NbWRu2Co2 (Imm2)

The starting structure is that of NbCo2 (Fd-3m), with 1/2 of the Nb replaced by W and 1/2 of the Co replaced by Ru in one ordered arrangement.

r2SCAN: meta-GGA DFT (our DFT code), gave the structure
HSE06: hybrid DFT (our DFT code), relaxed for itself
PBEsol: plane-wave DFT (our DFT code), relaxed for itself
SevenNet-0: machine-learned potential, relaxed for itself

Computing times, on virtual CPUs of a shared AMD EPYC server
Method | k-points | One run
r2SCAN (our DFT code) | 11×11×11 | 2.9 min on 2 CPUs
r2SCAN (VASP) | 11×11×11 | not given
PBEsol (our DFT code) | 11×11×11 | 3.6 min on 1 CPU
TM (VASP) | 11×11×11 | not given
r2SCAN (our DFT code, second run) | 11×11×11 | 2.1 min on 2 CPUs
HSE06 (our DFT code) | 9×9×9 | 85 s on 16 CPUs
SevenNet-0 | n/a | under 1 s on 1 CPU
One run is the wall time to compute the 6-atom cell from scratch, at fixed geometry with those k-points, plus any analysis of its bands, orbitals and charges, which differs between methods.

A machine-learned potential finds that this structure, once disturbed, distorts and gains at least 29 meV per atom. r2SCAN tends to overstate a metal's moments. HSE06 tends to make a metal's bands too wide and its moments too large, so a GGA is often nearer to measurement. The density of states is a broadened average over interpolated bands, and can be 20% or more from the value at the Fermi level itself. The spins were started parallel, and another order may lie lower.

Orthorhombic, Imm2 (No. 44), with a = 4.748 Å, b = 5.100 Å, c = 6.875 Å
Co 4c (0.251, 0, 0.376)
Nb 2a (0, 0, 0.006)
Ru 4d (0, 0.249, 0.625)
W 2b (0, 1/2, 0.241)

Method | Formation energy (eV/atom) | Spin moment per atom (μB) | Volume per atom (Å³) | Density of states at E_F (states/eV per atom)
r2SCAN | 0.059 | 0.67 | 13.87 | 0.93
HSE06 | 0.045 | 0.81 | 14.01 | 0.52
PBEsol | 0.027 | 0.09 | 13.41 | 1.48
SevenNet-0 | −0.134 | n/a | 13.76 | n/a

It has no band gap in r2SCAN. It has none in HSE06 either.

At 0 K, SevenNet-0 finds almost no stiffness against one strain. In r2SCAN it is unstable against its elements.